Computed properties of ZnHg3S2Te2 (R3m)

ZnHg3S2Te2 was modelled from CdHg3S2Te2 (R3m; itself made from HgTe by substitution) by replacing Cd by Zn.

Method
Structure relaxed by r2SCAN in our DFT code. Relaxed separately: PBEsol (our DFT code), the machine-learned potential PET-MAD-S 1.6 and the hybrid HISS (our DFT code).

Computing times, on virtual CPUs of a shared AMD EPYC server
Method | k-points | One run
r2SCAN (our DFT code) | 6×6×6 | 84 s on 1 CPU
PBEsol (our DFT code) | 6×6×6 | 58 s on 1 CPU
r2SCAN+rVV10 (our DFT code) | 6×6×6 | 48 s on 1 CPU
HSE06 (VASP) | 3×3×3 | not given
HISS (our DFT code) | 4×4×4 | 1.8 min on 2 CPUs
PET-MAD-S 1.6 | n/a | under 1 s on 1 CPU
One run is the wall time to compute the 8-atom cell from scratch, at fixed geometry with those k-points, plus any analysis of its bands, orbitals and charges, which differs between methods. Semilocal runs correct the energies, forces and stresses of HISS (our DFT code) for a coarse k-mesh, and a single run's time leaves them out.

The formation energy's elemental references include the S8 molecule. HISS is a doubly range-separated hybrid on PBE, with exact exchange only at middle range.

Structure
{"space_group": "R3m (No. 160, hexagonal axes)", "abc_angstrom": [4.339, 4.339, 42.565], "angles": [90, 90, 120], "sites": [["S", "3a", 0, 0, 0.5656], ["S", "3a", 0, 0, 0.3104], ["Zn", "3a", 0, 0, 0.7491], ["Te", "3a", 0, 0, 0.0622], ["Te", "3a", 0, 0, 0.8111], ["Hg", "3a", 0, 0, 0.9955], ["Hg", "3a", 0, 0, 0.5061], ["Hg", "3a", 0, 0, 0.25]]}

Zn has 4 Te at 2.64 to 2.65 Å.

Properties
Property | r2SCAN | PBEsol | PET-MAD-S 1.6 | HISS
Formation energy (eV/atom) | −0.275 | −0.208 | −0.287 | n/a
Volume per atom (Å³) | 28.92 | 28.16 | 28.93 | 28.34
Bulk modulus (GPa) | n/a | 51 | 47 | n/a
Shear modulus (GPa) | n/a | 16 | 15 | n/a
Debye temperature from elasticity (K) | n/a | 166 | 161 | n/a
Highest TO phonon at Γ (cm⁻¹) | 271 | 272 | 272 | n/a

It has no band gap in r2SCAN. VdW-DF2 in the program VASP disagrees on the volume per atom, giving 33.06 Å³.

Stability
At 0 K, r2SCAN finds no imaginary vibration at the zone centre.